Relaxed structures: In4SSe5

In In4SSe5, every In atom was replaced by Al, Ga or Sb. Each began in the structure of In4SSe5, and the atoms and the lattice relaxed within its symmetry.

In4SSe5 (C2/m), unstable to distortion according to a learned potential, relaxed in PBEsol (VASP):
{"group": "C2/m", "cell": {"a": 16.915, "b": 3.909, "c": 7.915, "beta": 107.08}, "sites": [["In", "4i", 0.0053, 0.5, 0.7599], ["In", "4i", 0.1716, 0, 0.6228], ["S", "2c", 0, 0, 0.5], ["Se", "2a", 0, 0, 0], ["Se", "4i", 0.1602, 0.5, 0.3733], ["Se", "4i", 0.168, 0.5, 0.854]]}

Ga4SSe5 (C2/m), unstable to distortion according to a learned potential, relaxed in PBEsol (VASP):
{"group": "C2/m", "cell": {"a": 15.925, "b": 3.673, "c": 7.449, "beta": 106.01}, "sites": [["Ga", "4i", 0.0054, 0.5, 0.7581], ["Ga", "4i", 0.1669, 0, 0.6113], ["S", "2c", 0, 0, 0.5], ["Se", "2a", 0, 0, 0], ["Se", "4i", 0.1603, 0.5, 0.3652], ["Se", "4i", 0.166, 0.5, 0.8446]]}

Ga4SSe5 (C2/m), held on the lattice of In4SSe5, relaxed in r2SCAN (VASP):
{"group": "C2/m", "cell": {"a": 17.001, "b": 3.933, "c": 8.009, "beta": 106.21}, "sites": [["Ga", "4i", 0.0015, 0.5, 0.2303], ["Ga", "4i", 0.1424, 0, 0.5948], ["S", "2c", 0, 0, 0.5], ["Se", "2a", 0, 0, 0], ["Se", "4i", 0.1485, 0.5, 0.8158], ["Se", "4i", 0.1517, 0.5, 0.3759]]}

Ga4SSe5 (C2/m), held on the lattice of In4SSe5, relaxed in PBEsol (VASP):
{"group": "C2/m", "cell": {"a": 16.915, "b": 3.909, "c": 7.915, "beta": 107.08}, "sites": [["Ga", "4i", 0.0016, 0.5, 0.236], ["Ga", "4i", 0.1465, 0, 0.6028], ["S", "2c", 0, 0, 0.5], ["Se", "2a", 0, 0, 0], ["Se", "4i", 0.1505, 0.5, 0.8248], ["Se", "4i", 0.1547, 0.5, 0.3815]]}
